Relaxed structures: K3BiO3

In K3BiO3, one Bi atom in 4 was replaced by As, Cd or Pb. All runs used one cell of 28 atoms, in which the atoms and the lattice relaxed.

K3BiO3 (P213), relaxed in PBE+D3(BJ) (CP2K):
{"group": "P2_13", "cell": {"a": 8.376}, "sites": [["Bi", "4a", 0.0269, 0.9731, 0.4731], ["K", "4a", 0.031, 0.031, 0.031], ["K", "4a", 0.2034, 0.2966, 0.7034], ["K", "4a", 0.2071, 0.7071, 0.7929], ["O", "12b", 0.0056, 0.2189, 0.4188]]}

As substituting for Bi in K3BiO3 (P213), 1 in 4, relaxed in PBEsol (VASP):
{"group": "R3", "cell": {"a": 11.64, "c": 14.687}, "sites": [["As", "3a", 0, 0, 0.9955], ["Bi", "9b", 0.0209, 0.5324, 0.0058], ["K", "3a", 0, 0, 0.2111], ["K", "3a", 0, 0, 0.481], ["K", "3a", 0, 0, 0.7076], ["K", "9b", 0.0146, 0.4658, 0.2628], ["K", "9b", 0.0237, 0.5406, 0.5069], ["K", "9b", 0.0312, 0.4719, 0.7646], ["O", "9b", 0.1227, 0.4483, 0.9466], ["O", "9b", 0.137, 0.4252, 0.4275], ["O", "9b", 0.1565, 0.1051, 0.0498], ["O", "9b", 0.1815, 0.7291, 0.2376]]}

As substituting for Bi in K3BiO3 (P213), 1 in 4, relaxed in PBE+D3(BJ) (CP2K):
{"group": "R3", "cell": {"a": 11.619, "c": 14.786}, "sites": [["As", "3a", 0, 0, 0.9913], ["Bi", "9b", 0.0255, 0.5392, 0.0062], ["K", "3a", 0, 0, 0.2065], ["K", "3a", 0, 0, 0.4766], ["K", "3a", 0, 0, 0.7041], ["K", "9b", 0.0166, 0.4639, 0.2638], ["K", "9b", 0.0334, 0.4704, 0.7656], ["K", "9b", 0.0351, 0.5516, 0.5105], ["O", "9b", 0.1301, 0.4511, 0.9496], ["O", "9b", 0.1448, 0.4261, 0.4311], ["O", "9b", 0.1588, 0.1095, 0.0455], ["O", "9b", 0.1745, 0.7259, 0.2349]]}

Cd substituting for Bi in K3BiO3 (P213), 1 in 4, spin-polarized, relaxed in PBEsol (VASP):
{"group": "R3", "cell": {"a": 11.77, "c": 14.468}, "sites": [["Bi", "9b", 0.0132, 0.5326, 0.0057], ["Cd", "3a", 0, 0, 0.0105], ["K", "3a", 0, 0, 0.2233], ["K", "3a", 0, 0, 0.4721], ["K", "3a", 0, 0, 0.7013], ["K", "9b", 0.0267, 0.4727, 0.2614], ["K", "9b", 0.029, 0.4655, 0.7639], ["K", "9b", 0.0302, 0.5449, 0.5143], ["O", "9b", 0.1228, 0.4557, 0.9489], ["O", "9b", 0.1443, 0.4293, 0.4307], ["O", "9b", 0.1841, 0.7081, 0.7041], ["O", "9b", 0.1922, 0.7337, 0.2352]]}

Cd substituting for Bi in K3BiO3 (P213), 1 in 4, spin-polarized, relaxed in PBE+D3(BJ) (CP2K):
{"group": "R3", "cell": {"a": 11.741, "c": 14.545}, "sites": [["Bi", "9b", 0.0177, 0.5407, 0.0062], ["Cd", "3a", 0, 0, 0.0035], ["K", "3a", 0, 0, 0.2156], ["K", "3a", 0, 0, 0.4663], ["K", "3a", 0, 0, 0.6974], ["K", "9b", 0.0283, 0.4696, 0.2624], ["K", "9b", 0.0316, 0.4636, 0.7652], ["K", "9b", 0.0399, 0.555, 0.5164], ["O", "9b", 0.1287, 0.4583, 0.9523], ["O", "9b", 0.1552, 0.4313, 0.4346], ["O", "9b", 0.1824, 0.7078, 0.7031], ["O", "9b", 0.1843, 0.7295, 0.2322]]}

Pb substituting for Bi in K3BiO3 (P213), 1 in 4, spin-polarized, relaxed in PBEsol (VASP):
{"group": "R3", "cell": {"a": 11.818, "c": 14.471}, "sites": [["Bi", "9b", 0.15, 0.8018, 0.8269], ["K", "3a", 0, 0, 0.0276], ["K", "3a", 0, 0, 0.2872], ["K", "3a", 0, 0, 0.7977], ["K", "9b", 0.1348, 0.3627, 0.0686], ["K", "9b", 0.1403, 0.361, 0.5706], ["K", "9b", 0.1524, 0.7955, 0.3228], ["O", "9b", 0.0015, 0.2127, 0.2178], ["O", "9b", 0.0478, 0.2387, 0.7351], ["O", "9b", 0.0519, 0.8714, 0.4522], ["O", "9b", 0.0673, 0.8586, 0.9299], ["Pb", "3a", 0, 0, 0.5156]]}

Pb substituting for Bi in K3BiO3 (P213), 1 in 4, spin-polarized, relaxed in PBE+D3(BJ) (CP2K):
{"group": "R3", "cell": {"a": 11.845, "c": 14.505}, "sites": [["Bi", "9b", 0.1471, 0.7963, 0.8255], ["K", "3a", 0, 0, 0.0328], ["K", "3a", 0, 0, 0.2904], ["K", "3a", 0, 0, 0.7996], ["K", "9b", 0.1335, 0.3638, 0.0679], ["K", "9b", 0.1385, 0.3628, 0.5699], ["K", "9b", 0.149, 0.7885, 0.3213], ["O", "9b", 0.0039, 0.2087, 0.2147], ["O", "9b", 0.0493, 0.866, 0.4556], ["O", "9b", 0.0522, 0.2361, 0.7315], ["O", "9b", 0.0633, 0.8515, 0.9326], ["Pb", "3a", 0, 0, 0.5203]]}
